Orthorhombic LiAuS2 from first principles

This crystal was modelled from LiAgS2 (Pnnm; itself made from LiCuS2 by substitution) by replacing Ag by Au.

How was it computed?
PBEsol: plane-wave DFT (GPAW), gave the structure
B3LYP: hybrid DFT (VASP), at the PBEsol geometry
MACE-MPA-0: machine-learned potential, relaxed for itself

Computing times, on virtual CPUs of a shared server
Method | k-points | One run
PBEsol (GPAW) | 4×4×7 | 2.2 min on 2 CPUs
mBJ (VASP) | 4×4×7 | not given
B3LYP (VASP) | 3×2×4 | not given
MACE-MPA-0 | n/a | under 1 s on 1 CPU
One run is the wall time to compute the 8-atom cell from scratch, at fixed geometry with those k-points, plus any analysis of its bands, orbitals and charges, which differs between methods.

A machine-learned potential finds that this structure, once disturbed, distorts and gains at least 19 meV per atom. The formation energy's elemental references include the S8 molecule. In PBEsol, the conduction edge lies off the points of symmetry and was only roughly located, which at times puts the electron mass 10% or more off.

Where are the atoms?
The crystal is orthorhombic (Pnnm). Its primitive cell in POSCAR format:
LiAuS2
1.0
0 0 -6.1608
0 6.9429 0
3.5284 0 0
Li S Au
2 4 2
Direct
0 0.5 0.5
0.5 0 0
0.1914 0.8443 0.5
0.3086 0.3443 0
0.6914 0.6557 0
0.8086 0.1557 0.5
0 0 0
0.5 0.5 0.5

What is known of its stability?
At 0 K, PBEsol finds it unstable, with imaginary vibration at the zone centre (down to 43i cm⁻¹), though local-orbital LDA in the program SIESTA finds no imaginary vibration at the zone centre.

What does the calculation predict?
Property | Method and value
Band gap (eV) | PBEsol gives 0.90, B3LYP gives 2.16
Formation energy (eV/atom) | PBEsol gives −0.501, MACE-MPA-0 gives −0.479
Volume per atom (Å³) | PBEsol gives 18.87, MACE-MPA-0 gives 20.25
Bulk modulus (GPa) | PBEsol gives 43
Harmonic-mean electron mass (m_e) | PBEsol gives 0.802
Harmonic-mean hole mass (m_e) | PBEsol gives 1.03

In PBEsol the gap is indirect; the valence edge is mainly S p and Au d; the conduction edge is mainly S p and Au d.